Mg4ZnO5 (R-3m)

The starting structure is that of MgO (Fm-3m), with 1/5 of the Mg replaced by Zn in one ordered arrangement.

How was it computed?
Structure relaxed by PBE in a DFT program. Also run on that structure: r2SCAN. Relaxed separately: the machine-learned potential SevenNet-l3i5+D3(BJ).

Computing times, on virtual CPUs of a shared Intel Xeon (Granite Rapids) server
Method | k-points | One run
PBE | 9×9×9 | 72 s on 1 CPU
r2SCAN | 9×9×9 | 37 s on 1 CPU
SevenNet-l3i5+D3(BJ) | n/a | under 1 s on 1 CPU
One run is the wall time to compute the 10-atom cell from scratch, at fixed geometry with those k-points, plus any analysis of its bands, orbitals and charges, which differs between methods.

In PBE, the valence edge lies off the points of symmetry and was only roughly located, which at times puts the hole mass 10% or more off.

Where are the atoms?
The crystal is trigonal (R-3m). Its primitive cell in fractional coordinates:
a, b, c = 3.021, 3.021, 12.434 Å; α, β, γ = 96.98°, 96.98°, 60°
O 0 0 0
O 0.6003 0.6003 0.8008
O 0.2013 0.2013 0.6038
O 0.7987 0.7987 0.3962
O 0.3997 0.3997 0.1992
Mg 0.6999 0.6999 0.0996
Mg 0.3001 0.3001 0.9004
Mg 0.9004 0.9004 0.7011
Mg 0.0996 0.0996 0.2989
Zn 0.5 0.5 0.5

Mg has 6 O at 2.12 to 2.13 Å; Zn has 6 O at 2.16 Å.

What does the calculation predict?
Property | PBE | SevenNet-l3i5+D3(BJ) | r2SCAN
Band gap (eV) | 3.24 | n/a | 3.96
Formation energy (eV/atom) | −2.401 | −2.543 | n/a
Volume per atom (Å³) | 9.73 | 9.44 | n/a
Bulk modulus (GPa) | 152 | 154 | n/a
Harmonic-mean electron mass (m_e) | 0.355 | n/a | 0.393
Harmonic-mean hole mass (m_e) | 1.26 | n/a | 1.22
Shear modulus (GPa) | 97 | 95 | n/a
Debye temperature from elasticity (K) | 749 | 737 | n/a
Highest TO phonon at Γ (cm⁻¹) | 646 | 634 | n/a

In PBE the gap is nearly direct; the valence edge is mainly O p; the conduction edge is mainly O s, Mg s and Zn s.

What is known of its stability?
At 0 K, PBE finds no imaginary vibration at the zone centre.